Relaxed structures: La2Ni3Ga2

In La2Ni3Ga2, one Ga atom in 8 was replaced by Al, In or Sn. All runs used one cell of 28 atoms, in which the atoms and the lattice relaxed.

Al substituting for Ga in La2Ni3Ga2 (P21/m), 1 in 8, relaxed in r2SCAN:
28
Lattice="4.1015 -0.0081 7.0547 4.1013 0.0145 -7.0545 -2.0437 8.9872 -0.0144" pbc="T T T"
La 4.11 2.57 -5.27
Ni 2.059 4.903 -5.299
La 2.059 7.873 -5.305
Ga 4.109 5.484 -3.982
Ga 2.058 3.494 -3.102
Ni 0.009 7.929 -3.054
Ni 4.104 7.924 -3.08
Ni 4.102 4.094 -1.761
La 2.079 6.383 -1.792
La 4.104 1.136 -1.742
Ni 0.006 7.867 -0.475
Ni 4.108 7.934 -0.471
Ga 2.026 3.507 -0.424
Ga 6.179 3.526 -0.418
Al 0.005 5.429 0.406
Ga 4.109 5.517 0.418
Ni 2.057 1.048 0.458
Ni 6.148 1.096 0.467
Ni 2.054 4.895 1.749
La 2.057 7.879 1.744
La 4.097 2.643 1.751
Ni 2.066 1.07 3.067
Ni 6.139 1.074 3.067
Ga 4.105 5.52 3.088
Ga 2.046 3.491 3.957
La 4.098 1.126 5.282
Ni 4.103 4.115 5.261
La 2.032 6.384 5.26

Al substituting for Ga in La2Ni3Ga2 (P21/m), 1 in 8, relaxed in PBEsol:
28
Lattice="4.0661 -0.0066 6.9792 4.066 0.0095 -6.9791 -2.0299 8.8895 -0.0102" pbc="T T T"
La 4.072 2.547 -5.216
Ni 2.038 4.844 -5.239
La 2.034 7.799 -5.243
Ga 4.07 5.43 -3.926
Ga 2.04 3.446 -3.074
Ni 0.005 7.831 -3.019
Ni 4.066 7.821 -3.047
La 2.056 6.311 -1.768
La 4.069 1.107 -1.728
Ni 4.066 4.05 -1.74
Ni 0.002 7.782 -0.463
Ni 4.069 7.833 -0.465
Ga 2.011 3.454 -0.415
Ga 6.122 3.47 -0.411
Al 0.002 5.389 0.402
Ga 4.07 5.462 0.411
Ni 2.039 1.054 0.455
Ni 6.093 1.089 0.461
La 4.063 2.612 1.734
Ni 2.034 4.838 1.735
La 2.038 7.804 1.731
Ni 2.047 1.068 3.033
Ni 6.086 1.07 3.033
Ga 4.067 5.464 3.065
Ga 2.027 3.443 3.908
La 4.063 1.099 5.228
Ni 4.067 4.066 5.208
La 2.014 6.313 5.208

In substituting for Ga in La2Ni3Ga2 (P21/m), 1 in 8, relaxed in r2SCAN:
28
Lattice="4.1194 -0.0111 7.109 4.1205 0.0104 -7.1097 -2.0608 9.0188 -0.0136" pbc="T T T"
La 4.114 2.577 -5.32
Ni 2.007 4.891 -5.273
La 2.036 7.911 -5.345
Ga 4.121 5.47 -3.972
Ga 2.083 3.476 -3.109
Ni 4.117 7.944 -3.136
Ni 0.001 7.964 -3.066
La 4.137 1.117 -1.753
Ni 4.118 4.09 -1.761
La 2.117 6.413 -1.842
Ni -0.003 8.062 -0.577
Ga 2.067 3.493 -0.437
Ga 6.175 3.493 -0.442
Ni 4.12 7.942 -0.444
In 0.001 5.518 0.376
Ga 4.117 5.53 0.427
Ni 2.07 1.106 0.505
Ni 6.17 1.084 0.485
La 4.127 2.669 1.796
Ni 2.112 4.88 1.837
La 2.079 7.923 1.765
Ni 2.063 1.06 3.056
Ni 6.177 1.054 3.074
Ga 4.118 5.55 3.133
Ga 2.038 3.471 3.994
Ni 4.122 4.046 5.242
La 4.103 1.116 5.32
La 2.001 6.405 5.268

In substituting for Ga in La2Ni3Ga2 (P21/m), 1 in 8, relaxed in PBEsol:
28
Lattice="4.0813 -0.0111 7.0323 4.0822 0.01 -7.0329 -2.0421 8.9204 -0.0134" pbc="T T T"
La 4.077 2.552 -5.264
La 2.017 7.837 -5.288
Ni 1.99 4.83 -5.219
Ga 4.081 5.422 -3.923
Ga 2.064 3.432 -3.082
Ni 4.079 7.844 -3.097
Ni 0 7.862 -3.05
La 2.089 6.345 -1.821
La 4.095 1.096 -1.738
Ni 4.081 4.055 -1.742
Ni -0.003 7.964 -0.567
Ni 4.081 7.845 -0.451
Ga 6.118 3.447 -0.428
Ga 2.047 3.451 -0.424
In 0 5.473 0.373
Ga 4.079 5.474 0.414
Ni 2.052 1.106 0.499
Ni 6.112 1.08 0.474
La 2.059 7.846 1.747
La 4.088 2.631 1.778
Ni 2.09 4.82 1.815
Ni 2.044 1.059 3.037
Ni 6.12 1.056 3.044
Ga 4.08 5.492 3.103
Ga 2.019 3.424 3.946
Ni 4.083 4.002 5.189
La 1.99 6.332 5.212
La 4.069 1.091 5.267

Sn substituting for Ga in La2Ni3Ga2 (P21/m), 1 in 8, relaxed in r2SCAN:
28
Lattice="4.1094 0.0026 7.07 4.1104 0.0039 -7.0705 -2.0478 9.0917 -0.0007" pbc="T T T"
La 4.107 2.597 -5.28
Ni 2.031 4.945 -5.263
La 2.034 7.989 -5.305
Ga 4.115 5.524 -3.919
Ga 2.063 3.517 -3.094
Ni 0.008 8.026 -3.056
Ni 4.113 8.022 -3.107
Ni 4.113 4.127 -1.751
La 2.104 6.467 -1.822
La 4.118 1.111 -1.747
Ni 0.004 8.106 -0.511
Ga 2.081 3.5 -0.437
Ga 6.146 3.501 -0.44
Ni 4.116 8.016 -0.444
Sn 0.006 5.571 0.393
Ga 4.113 5.577 0.431
Ni 2.064 1.113 0.49
Ni 6.158 1.086 0.473
La 4.119 2.69 1.793
Ni 2.089 4.946 1.81
La 2.084 8.008 1.764
Ni 2.059 1.077 3.05
Ni 6.165 1.076 3.07
Ga 4.114 5.589 3.109
Ga 2.052 3.515 3.972
La 2.014 6.465 5.247
La 4.105 1.114 5.294
Ni 4.113 4.098 5.259

Sn substituting for Ga in La2Ni3Ga2 (P21/m), 1 in 8, relaxed in PBEsol:
28
Lattice="4.072 -0.0001 6.9971 4.0728 0.0039 -6.9975 -2.032 8.9869 -0.0024" pbc="T T T"
La 2.014 7.908 -5.251
La 4.069 2.569 -5.229
Ni 2.009 4.879 -5.211
Ga 4.075 5.469 -3.873
Ga 2.045 3.469 -3.07
Ni 4.074 7.912 -3.08
Ni 0.005 7.916 -3.036
La 2.08 6.395 -1.803
La 4.079 1.091 -1.732
Ni 4.074 4.087 -1.733
Ni 0.001 8.001 -0.508
Ga 2.06 3.457 -0.423
Ga 6.09 3.453 -0.427
Ni 4.077 7.909 -0.445
Sn 0.004 5.519 0.385
Ga 4.073 5.518 0.418
Ni 2.046 1.111 0.483
Ni 6.101 1.081 0.463
La 2.061 7.923 1.746
La 4.081 2.649 1.774
Ni 2.069 4.879 1.789
Ni 2.04 1.077 3.033
Ni 6.108 1.075 3.045
Ga 4.075 5.527 3.084
Ga 2.032 3.465 3.923
La 4.069 1.09 5.241
Ni 4.074 4.052 5.204
La 1.997 6.39 5.193
